Relaxed structures: MgZn4O5

One point defect at a time was put into MgZn4O5: O vacancy (site 3 of 5); Zn vacancy (site 4 of 4). The perfect cell has 30 atoms. Its lattice was held, and the atoms relaxed.

A neutral O vacancy (site 3 of 5) in MgZn4O5 (R3m), 30-atom cell, relaxed in PBE (VASP):
29
Lattice="-4.9081 -2.8337 0 4.9081 -2.8337 0 1.636 0.9446 13.3201" pbc="T T T"
O -1.646 -2.839 1.975
O 1.645 -2.839 1.982
O 4.908 -2.823 1.982
Zn -0.001 -3.76 2.693
Zn -1.621 -0.955 2.693
Zn 1.622 -0.953 2.694
O -0.001 -3.736 4.711
O -1.6 -0.967 4.711
O 1.599 -0.966 4.711
Zn 1.635 -4.723 5.338
Zn 3.272 -1.89 5.338
Zn 0 -1.889 5.577
O 1.636 -4.722 7.354
O 3.273 -1.889 7.354
Zn -1.512 -2.762 7.924
Zn 1.511 -2.761 7.924
Zn 0.001 -0.144 7.924
O -1.619 -2.824 9.938
O 1.619 -2.822 9.938
O 0.001 -0.021 9.938
Zn 0 -3.794 10.635
Zn 3.259 -3.77 10.635
Zn 1.65 -0.936 10.639
O 0 -3.782 12.65
O 3.269 -3.776 12.65
O 1.64 -0.942 12.657
Mg 1.636 -4.72 13.295
Mg -0.002 -1.89 13.284
Mg 3.274 -1.89 13.295

A neutral Zn vacancy (site 4 of 4) in MgZn4O5 (R3m), 30-atom cell, spin-polarized, relaxed in PBE (VASP):
29
Lattice="-4.9081 -2.8337 0 4.9081 -2.8337 0 1.636 0.9446 13.3201" pbc="T T T"
O -1.868 -2.7 1.926
O 1.864 -2.702 1.927
O 0 -0.268 1.926
Zn -1.637 -0.945 2.687
Zn 1.635 -0.945 2.687
O -1.636 -0.944 4.688
O 1.636 -0.945 4.688
O 0 -3.778 4.861
Zn 1.62 -4.714 5.311
Zn -0.001 -1.907 5.311
Zn 3.288 -1.88 5.311
O -3.259 -1.898 7.339
O -0.001 -1.873 7.339
O 3.26 -1.896 7.339
Zn -1.625 -2.84 7.992
Zn 1.625 -2.84 7.985
Zn 4.909 -2.821 7.992
O -1.634 -2.835 9.988
O 1.635 -2.834 9.979
O 4.908 -2.832 9.988
Zn 0.003 -3.776 10.676
Zn 3.269 -3.776 10.67
Zn 1.636 -0.948 10.67
O 0.01 -3.772 12.655
O 3.262 -3.772 12.652
O 1.636 -0.956 12.652
Mg -0.004 -1.886 13.293
Mg 3.276 -1.887 13.293
Mg 1.637 0.94 13.293
